Crystal record: Ba2CoGaF9 (P21)

The starting structure is that of Ba2CuAlF9 (P21), with Cu replaced by Co, and Al replaced by Ga.

Method
VASP relaxed the atoms and the lattice in PBE+U, with PBE PAW potentials (F, Co, Ga_d, Ba_sv_GW), a 520 eV cutoff, Gaussian smearing of 0.05 eV, U = 3.32 eV on Co d and 4×3×3 k-points along the computed cell's own vectors. r2SCAN was run once at that geometry, with no U, from the same starting spins. The spins are collinear and spin–orbit coupling is left out, so no moment has an orbital part. An atom's moment is the part within a sphere round it, so the atoms' moments needn't add up to the cell's. In a test, such moments on V to Ni lay typically 0.2 to 0.4 μB from measured ordered moments. In a test, a search of spin orders like the one below ended with antiparallel spins for three in four known antiferromagnets, and with parallel ones for seven in eight ferromagnets.

Computing times, on virtual CPUs of a shared Intel Xeon server
Method | k-points | Work | Runs | Total CPU time
PBE+U (VASP) | 4×3×3 | 1 cell of 26 atoms, relaxed | 4 | 11 h
r2SCAN (VASP) | 4×3×3 | 1 cell of 26 atoms, fixed geometry | 1 | 3.6 h
A total includes any relaxation, mostly from another method's geometry, and further runs for band edges, spin states, other properties or references, whose cells and meshes can differ.

The PBE+U formation energy is against the pure elements, each relaxed by the same method but with no U on Co. It includes the fitted corrections of Wang et al. (2021) that the Materials Project uses: −0.462 eV for each F and −1.638 eV for each Co. In a test on known compounds, such values lay typically 0.05 eV per atom from measured enthalpies, and over 0.18 in one case of ten. It doesn't show whether the crystal is stable against other compounds.

Structure
The crystal is monoclinic (P21). Its 26-atom cell in fractional coordinates:
a, b, c = 5.768, 7.544, 9.065 Å; α, β, γ = 90°, 91.55°, 90°
F 0.0097 0.8551 0.1695
F 0.9903 0.3551 0.8305
F 0.9832 0.1993 0.3249
F 0.0168 0.6993 0.6751
F 0.515 0.8182 0.1665
F 0.485 0.3182 0.8335
F 0.5053 0.1828 0.3215
F 0.4947 0.6828 0.6785
F 0.1938 0.5161 0.083
F 0.8062 0.0161 0.917
F 0.7446 0.3354 0.5499
F 0.2554 0.8354 0.4501
F 0.9639 0.5551 0.3633
F 0.0361 0.0551 0.6367
F 0.7138 0.3971 0.1273
F 0.2862 0.8971 0.8727
F 0.4938 0.5391 0.3683
F 0.5062 0.0391 0.6317
Co 0.2463 0.6839 0.2431
Co 0.7537 0.1839 0.7569
Ga 0.7351 0.3652 0.3311
Ga 0.2649 0.8652 0.6689
Ba 0.7773 0.6681 0.9445
Ba 0.2227 0.1681 0.0555
Ba 0.244 0.3846 0.5926
Ba 0.756 0.8846 0.4074

Spin moments in μB, in the same order of atoms:
PBE+U: 0.04 0.04 0.00 0.00 0.04 0.04 0.00 0.00 0.05 0.05 0.02 0.02 0.02 0.02 0.00 0.00 0.02 0.02 2.78 2.78 0.00 0.00 0.00 0.00 0.00 0.00
r2SCAN: 0.04 0.04 0.00 0.00 0.04 0.04 0.00 0.00 0.06 0.06 0.02 0.02 0.02 0.02 0.00 0.00 0.02 0.02 2.75 2.75 0.00 0.00 0.00 0.00 0.00 0.00

Results
Net spin moment of the 26-atom cell: PBE+U gives 6.00 μB, r2SCAN gives 6.00 μB
Formation energy: PBE+U gives −3.424 eV/atom
Volume: PBE+U gives 15.17 Å³ per atom

In PBE+U the state given has parallel spins, and a gap at the computed k-points. Its spins started with sizes of 4 μB on Co. The crystal was first relaxed from a start with parallel spins, and one other pattern of signs was then tried at that geometry. The first state is the one given. The other had antiparallel spins that cancel, and lay within 1 meV per atom of Co of it, above or below. So small a difference leaves the true order open. The relaxation kept the symmetry of the atoms and their starting spins. Any distortions of under 0.02 Å were then averaged out.